Computed properties of ReMoS4 (R3m)

This crystal was modelled from MoS2 (R3m) by making a 1 + 1 superlattice of Mo and Re (0001) planes.

How was it computed?
The geometry is from PBE+D3(BJ) (VASP, 450 eV cutoff) under symmetry constraints.

Computing times, on virtual CPUs of a shared server
Method | k-points | One run
PBE+D3(BJ) (VASP) | 14×14×14 | 48 s on 12 CPUs
r2SCAN (VASP) | 14×14×14 | 5.4 min on 8 CPUs
One run is the wall time to compute the 6-atom cell from scratch, at fixed geometry with those k-points, plus any analysis of its bands, orbitals and charges, which differs between methods.

A machine-learned potential finds that this structure, once disturbed, distorts and gains at least 23 meV per atom. The density of states is a broadened average over interpolated bands, and can be 20% or more from the value at the Fermi level itself. The orbitals' densities at the program's own Fermi level add up to more than the PBE+D3(BJ) density of states. Two such values in three are over 10% too low, and some by half. The formation energy's elemental references include the S8 molecule.

What does the calculation predict?
Property | PBE+D3(BJ)
Formation energy (eV/atom) | −0.682
Volume per atom (Å³) | 17.04
Density of states within 0.4 eV of E_F (states/eV per atom) | 0.51

It has no band gap in PBE+D3(BJ), and the states at the Fermi level are mainly Re d.

Where are the atoms?
The crystal is trigonal (R3m). Its primitive cell in POSCAR format:
ReMoS4
1.0
3.1474 0 0
-1.5737 2.7257 0
1.5737 0.9086 11.9192
S Re Mo
4 1 1
Direct
0.5795 0.2898 0.1307
0.5789 0.7894 0.6316
0.7538 0.8769 0.3693
0.7549 0.3775 0.8676
0.0002 0.5001 0.4996
0.0006 0.0003 0.9992